SrPbMgO2ICl (Cm)

SrPbMgO2ICl was modelled from CaPbCdO2Cl2 (Cm) by replacing 50% of the Cl by I in an ordered pattern, then replacing Ca by Sr, then replacing Cd by Mg.

Our DFT code relaxed the cell in HSE06, with our DFT code's soft PAW datasets, plane waves to 420 eV, Gaussian smearing of 0.02 eV, and energies, forces and stresses corrected to twice the k-points along each axis by r2SCAN's change. A copy was also relaxed with r2SCAN (our DFT code) and the hybrid HISS+SOC (our DFT code).

Computing times, on virtual CPUs of a shared AMD EPYC server
Method | k-points | One run
HSE06 (our DFT code) | 4×4×4 | 84 s on 2 CPUs
r2SCAN (our DFT code) | 7×7×7 | 2.7 min on 1 CPU
mBJ (VASP) | 7×7×7 | not given
MGGAC (VASP) | 7×7×7 | not given
HISS+SOC (our DFT code) | 4×4×4 | 3.1 min on 8 CPUs
One run is the wall time to compute the 7-atom cell from scratch, at fixed geometry with those k-points, plus any analysis of its bands, orbitals and charges, which differs between methods. Semilocal runs correct the energies, forces and stresses of HSE06 (our DFT code) and HISS+SOC (our DFT code) for a coarse k-mesh, and a single run's time leaves them out.

The formation energy's elemental references include the I2 molecule. HISS is a doubly range-separated hybrid on PBE, with exact exchange only at middle range. The HSE06 k-mesh is coarse, which can put its gap about 0.05 eV off.

Property | Method and value
Band gap (eV) | HSE06 gives 3.83, r2SCAN gives 3.36, HISS+SOC gives 3.70
Formation energy (eV/atom) | HSE06 gives −1.986, r2SCAN gives −2.155
Volume per atom (Å³) | HSE06 gives 23.76, r2SCAN gives 23.48, HISS+SOC gives 23.37
Harmonic-mean electron mass (m_e) | r2SCAN gives 0.662, HISS+SOC gives 0.698

In HSE06 the gap is indirect.

At 0 K, HSE06 finds no imaginary vibration at the zone centre.

{"space_group": "Cm (No. 8)", "abc_angstrom": [12.052, 3.989, 7.981], "angles": [90, 119.88, 90], "sites": [["O", "2a", 0.9777, 0, 0.2936], ["O", "2a", 0.628, 0, 0.1812], ["I", "2a", 0.3769, 0, 0.6034], ["Cl", "2a", 0.2555, 0, 0.9887], ["Sr", "2a", 0.0091, 0, 0.0166], ["Mg", "2a", 0.799, 0, 0.2181], ["Pb", "2a", 0.5959, 0, 0.4371]]}